Relaxed structures: KCu2NbSe4

Biaxial strain was applied to KCu2NbSe4 in the (001) plane. Positive strain is tensile. The atoms and the rest of the lattice relaxed, so that the only stress is the imposed one.

KCu2NbSe4 (Ama2), relaxed in PBE (VASP):
{"group": "Ama2", "cell": {"a": 7.836, "b": 19.325, "c": 5.733}, "sites": [["Cu", "4a", 0, 0, 0.4849], ["Cu", "4b", 0.25, 0.3942, 0.5004], ["K", "4b", 0.25, 0.1841, 0.7369], ["Nb", "4b", 0.25, 0.3918, 0.0001], ["Se", "4b", 0.25, 0.2909, 0.2507], ["Se", "4b", 0.25, 0.4971, 0.2454], ["Se", "8c", 0.0036, 0.1064, 0.2523]]}

KCu2NbSe4 (Ama2), -0.8% biaxial strain in the (001) plane, relaxed in PBE (VASP):
{"group": "Ama2", "cell": {"a": 7.773, "b": 19.166, "c": 5.747}, "sites": [["Cu", "4a", 0, 0, 0.4837], ["Cu", "4b", 0.25, 0.3934, 0.5004], ["K", "4b", 0.25, 0.1844, 0.7383], ["Nb", "4b", 0.25, 0.391, 0], ["Se", "4b", 0.25, 0.2894, 0.2507], ["Se", "4b", 0.25, 0.4969, 0.2456], ["Se", "8c", 0.0051, 0.1072, 0.2522]]}

KCu2NbSe4 (Ama2), -1.6% biaxial strain in the (001) plane, relaxed in PBE (VASP):
{"group": "Ama2", "cell": {"a": 7.71, "b": 19.012, "c": 5.761}, "sites": [["Cu", "4a", 0, 0, 0.4827], ["Cu", "4b", 0.25, 0.3924, 0.5004], ["K", "4b", 0.25, 0.1843, 0.7393], ["Nb", "4b", 0.25, 0.3901, 0], ["Se", "4b", 0.25, 0.2879, 0.2507], ["Se", "4b", 0.25, 0.4967, 0.2461], ["Se", "8c", 0.0067, 0.1079, 0.252]]}

KCu2NbSe4 (Ama2), -2.4% biaxial strain in the (001) plane, relaxed in PBE (VASP):
{"group": "Ama2", "cell": {"a": 7.648, "b": 18.857, "c": 5.776}, "sites": [["Cu", "4a", 0, 0, 0.4815], ["Cu", "4b", 0.25, 0.3918, 0.5004], ["K", "4b", 0.25, 0.1844, 0.7403], ["Nb", "4b", 0.25, 0.3893, 0], ["Se", "4b", 0.25, 0.2865, 0.2509], ["Se", "4b", 0.25, 0.4966, 0.2463], ["Se", "8c", 0.0082, 0.1086, 0.2518]]}

KCu2NbSe4 (Ama2), -2.4% biaxial strain in the (001) plane, other dimensions held, relaxed in PBE (VASP):
{"group": "Ama2", "cell": {"a": 7.648, "b": 18.857, "c": 5.733}, "sites": [["Cu", "4a", 0, 0, 0.4813], ["Cu", "4b", 0.25, 0.3916, 0.5002], ["K", "4b", 0.25, 0.1841, 0.7411], ["Nb", "4b", 0.25, 0.3893, 0.9999], ["Se", "4b", 0.25, 0.2861, 0.2509], ["Se", "4b", 0.25, 0.4966, 0.2474], ["Se", "8c", 0.0088, 0.1087, 0.2511]]}
